Relaxed structures: FeZrF6

The Fe and Zr atoms of FeZrF6 were arranged in different patterns on the sites that they share. All patterns used one cell of 16 atoms with 4 of these sites, and the atoms and the lattice relaxed.

FeZrF6 (Fm-3m), spin-polarized, relaxed in r2SCAN (VASP):
{"group": "Fm-3m", "cell": {"a": 8.109}, "sites": [["F", "24e", 0, 0, 0.251], ["Fe", "4a", 0, 0, 0], ["Zr", "4b", 0, 0, 0.5]]}

FeZrF6 (P4/mmm), P4/mmm order with 67% unlike pairs, spin-polarized, relaxed in r2SCAN (VASP):
{"group": "P4/mmm", "cell": {"a": 5.794, "c": 4.066}, "sites": [["F", "1b", 0, 0, 0.5], ["F", "1d", 0.5, 0.5, 0.5], ["F", "4j", 0.257, 0.257, 0], ["Fe", "1a", 0, 0, 0], ["Zr", "1c", 0.5, 0.5, 0]]}

FeZrF6 (P4/mmm), P4/mmm order with 67% unlike pairs, spin-polarized, relaxed in PBEsol (Quantum ESPRESSO):
{"group": "P4/mmm", "cell": {"a": 5.748, "c": 4.055}, "sites": [["F", "1a", 0, 0, 0], ["F", "1c", 0.5, 0.5, 0], ["F", "4k", 0.2554, 0.2554, 0.5], ["Fe", "1b", 0, 0, 0.5], ["Zr", "1d", 0.5, 0.5, 0.5]]}

FeZrF6 (P4/mmm), P4/mmm order with 33% unlike pairs, spin-polarized, relaxed in r2SCAN (VASP):
{"group": "P4/mmm", "cell": {"a": 4.072, "c": 8.159}, "sites": [["F", "2e", 0, 0.5, 0.5], ["F", "2f", 0, 0.5, 0], ["F", "2g", 0, 0, 0.2417], ["Fe", "1b", 0, 0, 0.5], ["Zr", "1a", 0, 0, 0]]}

FeZrF6 (P4/mmm), P4/mmm order with 33% unlike pairs, spin-polarized, relaxed in PBEsol (Quantum ESPRESSO):
{"group": "P4/mmm", "cell": {"a": 4.058, "c": 8.157}, "sites": [["F", "2e", 0, 0.5, 0.5], ["F", "2f", 0, 0.5, 0], ["F", "2g", 0, 0, 0.2406], ["Fe", "1b", 0, 0, 0.5], ["Zr", "1a", 0, 0, 0]]}
